Crystal record: Mg2PbSi (P63/mmc)

The starting structure is that of Mg2PtSi (P6_3/mmc), with Pt replaced by Pb.

The geometry is from PBEsol (our DFT code, 420 eV cutoff) under symmetry constraints. Values from the machine-learned potential MACE-MPA-0 and r2SCAN (our DFT code) follow a separate relaxation.

Computing times, on virtual CPUs of a shared Intel Xeon (Granite Rapids) server
Method | k-points | One run
PBEsol (our DFT code) | 9×9×4 | 53 s on 1 CPU
r2SCAN (our DFT code) | 9×9×4 | 33 s on 1 CPU
MACE-MPA-0 | n/a | under 1 s on 1 CPU
One run is the wall time to compute the 8-atom cell from scratch, at fixed geometry with those k-points, plus any analysis of its bands, orbitals and charges, which differs between methods.

A machine-learned potential finds that this structure, once disturbed, distorts and gains at least 260 meV per atom. The density of states is a broadened average over interpolated bands, and can be 20% or more from the value at the Fermi level itself.

Property | PBEsol | MACE-MPA-0 | r2SCAN
Formation energy (eV/atom) | 0.337 | 0.369 | 0.421
Volume per atom (Å³) | 24.40 | 25.73 | 24.64
Density of states at E_F (states/eV per atom) | 0.52 | n/a | 0.49
Highest phonon at Γ (cm⁻¹) | 232 | 223 | n/a

It has no band gap in PBEsol. Local-orbital PBE in the program CP2K has no result, as its relaxation didn't settle in 14 steps.

At 0 K, PBEsol finds it unstable against strain. In PBEsol it is unstable against its elements.

data_Mg2PbSi
_symmetry_space_group_name_H-M 'P63/mmc'
_symmetry_Int_Tables_number 194
_cell_length_a 4.958
_cell_length_b 4.958
_cell_length_c 9.168
_cell_angle_alpha 90
_cell_angle_beta 90
_cell_angle_gamma 120
loop_
_atom_site_label
_atom_site_fract_x
_atom_site_fract_y
_atom_site_fract_z
Mg1 0.6667 0.3333 0.0847
Si1 0 0 0.25
Pb1 0.3333 0.6667 0.25